Crystal record: RuCoVSi6 (P3m1)

RuCoVSi6 was built from RuCoNiSi6 (P3m1; itself made from NiSi2 by substitution) by replacing Ni by V.

Method
PBE: plane-wave DFT (our DFT code), gave the structure
PET-OMat-S: machine-learned potential, relaxed for itself

Computing times, on virtual CPUs of a shared Intel Xeon (Granite Rapids) server
Method | k-points | One run
PBE (our DFT code) | 9×9×3 | 64 s on 1 CPU
r2SCAN (VASP) | 9×9×3 | not given
PET-OMat-S | n/a | under 1 s on 1 CPU
One run is the wall time to compute the 9-atom cell from scratch, at fixed geometry with those k-points, plus any analysis of its bands, orbitals and charges, which differs between methods.

A machine-learned potential finds that this structure, once disturbed, distorts and gains at least 25 meV per atom. The density of states is a broadened average over interpolated bands, and can be 20% or more from the value at the Fermi level itself. The properties listed below are for a state with no moment on Co.

Structure
The crystal is trigonal (P3m1). Its primitive cell in extended XYZ format, in Å:
9
Lattice="3.1876 1.8404 0 -3.1876 1.8404 0 0 0 11.0269" pbc="T T T"
Si 1.063 1.84 1.468
Si 0 0 2.774
Si -1.063 1.84 4.644
Si 1.063 1.84 6.026
Si 0 0 8.478
Si -1.063 1.84 9.706
Co 1.063 1.84 3.737
V 0 0 0.058
Ru -1.063 1.84 7.216

Properties
Method | Formation energy (eV/atom) | Volume per atom (Å³) | Bulk modulus (GPa) | Density of states at E_F (states/eV per atom)
PBE | −0.273 | 14.38 | n/a | 0.52
PET-OMat-S | −0.267 | 14.36 | 143 | n/a

It has no band gap in PBE, and the states at the Fermi level are mainly V d and Si p.

Stability
At 0 K, PET-OMat-S finds it unstable, with imaginary vibration in a supercell of 36 atoms (down to 177i cm⁻¹).